Relaxed structures: Zr2WTiSi4

In Zr2WTiSi4, every W atom was replaced by V, Nb or Mo. Each began in the structure of Zr2WTiSi4, and the atoms and the lattice relaxed within its symmetry.

Zr2WTiSi4 (Pm), relaxed in MS-B86bl (VASP):
{"group": "Pm", "cell": {"a": 5.122, "b": 3.75, "c": 6.654, "beta": 92.06}, "sites": [["Si", "1a", 0.1362, 0, 0.5485], ["Si", "1a", 0.3478, 0, 0.037], ["Si", "1b", 0.647, 0.5, 0.9673], ["Si", "1b", 0.8649, 0.5, 0.4474], ["Ti", "1b", 0.1285, 0.5, 0.8241], ["W", "1a", 0.8755, 0, 0.1746], ["Zr", "1a", 0.6316, 0, 0.6789], ["Zr", "1b", 0.3684, 0.5, 0.3221]]}

Zr2VTiSi4 (Pm), relaxed in PBEsol (our DFT code):
{"group": "Pm", "cell": {"a": 5.1, "b": 3.683, "c": 6.635, "beta": 92.06}, "sites": [["Si", "1a", 0.135, 0, 0.5474], ["Si", "1a", 0.3478, 0, 0.0364], ["Si", "1b", 0.6556, 0.5, 0.9721], ["Si", "1b", 0.8609, 0.5, 0.4431], ["Ti", "1b", 0.1285, 0.5, 0.8231], ["V", "1a", 0.8749, 0, 0.1776], ["Zr", "1a", 0.6311, 0, 0.6792], ["Zr", "1b", 0.3662, 0.5, 0.3211]]}

Zr2NbTiSi4 (Pm), relaxed in MS-B86bl (VASP):
{"group": "Pm", "cell": {"a": 5.183, "b": 3.732, "c": 6.78, "beta": 91.27}, "sites": [["Nb", "1a", 0.8755, 0, 0.1751], ["Si", "1a", 0.1376, 0, 0.551], ["Si", "1a", 0.3523, 0, 0.0354], ["Si", "1b", 0.6423, 0.5, 0.9611], ["Si", "1b", 0.8656, 0.5, 0.453], ["Ti", "1b", 0.1249, 0.5, 0.8256], ["Zr", "1a", 0.6297, 0, 0.677], ["Zr", "1b", 0.372, 0.5, 0.3218]]}
